Trigonal AlGa7As4Sb4 from first principles

This crystal was modelled from Ga2AsSb (P3m1; itself made from GaAs by substitution) by replacing 12.5% of the Ga by Al in an ordered pattern.

We optimised the atoms and lattice with plane-wave r2SCAN in VASP, keeping the symmetry. For comparison we relaxed it with PBEsol (VASP) and the machine-learned potential PET-MAD-S 1.6.

Computing times, on virtual CPUs of a shared Intel Xeon server
Method | k-points | One run
r2SCAN (VASP) | 4×4×4 | not given
r2SCAN (GPAW) | 4×4×4 | 6 min on 8 CPUs
PBEsol (VASP) | 4×4×4 | not given
HSE06 (VASP) | 3×2×2 | not given
PET-MAD-S 1.6 | n/a | under 1 s on 1 CPU
One run is the wall time to compute the 16-atom cell from scratch, at fixed geometry with those k-points, plus any analysis of its bands, orbitals and charges, which differs between methods.

The crystal is trigonal (P3m1). Its primitive cell in POSCAR format:
AlGa7As4Sb4
1.0
0 0 -6.8816
4.1684 7.2198 0
4.1684 -7.2198 0
Al Ga As Sb
1 7 4 4
Direct
0.981 0.1667 0.3333
0.9858 0.1672 0.8336
0.9858 0.6664 0.3328
0.9858 0.6664 0.8336
0.5138 0.3339 0.1661
0.5138 0.3339 0.6677
0.5138 0.8323 0.1661
0.514 0.8333 0.6667
0.6235 0.1667 0.3333
0.627 0.1666 0.8333
0.627 0.6667 0.3334
0.627 0.6667 0.8333
0.1276 0.3334 0.1666
0.1276 0.3334 0.6668
0.1276 0.8332 0.1666
0.127 0.8333 0.6667

Al has 1 As at 2.46 and 3 Sb at 2.61 Å.

At 0 K, PET-MAD-S 1.6 finds no imaginary vibration in a supercell of 32 atoms. Its r2SCAN energy of mixing from Ga2AsSb and Al2AsSb in the P3m1 structure is +8 meV/atom.

Method | Formation energy (eV/atom) | Volume per atom (Å³) | Bulk modulus (GPa)
r2SCAN | −0.296 | 25.89 | n/a
PBEsol | −0.171 | 25.69 | n/a
PET-MAD-S 1.6 | −0.300 | 25.92 | 56

It has no band gap in r2SCAN.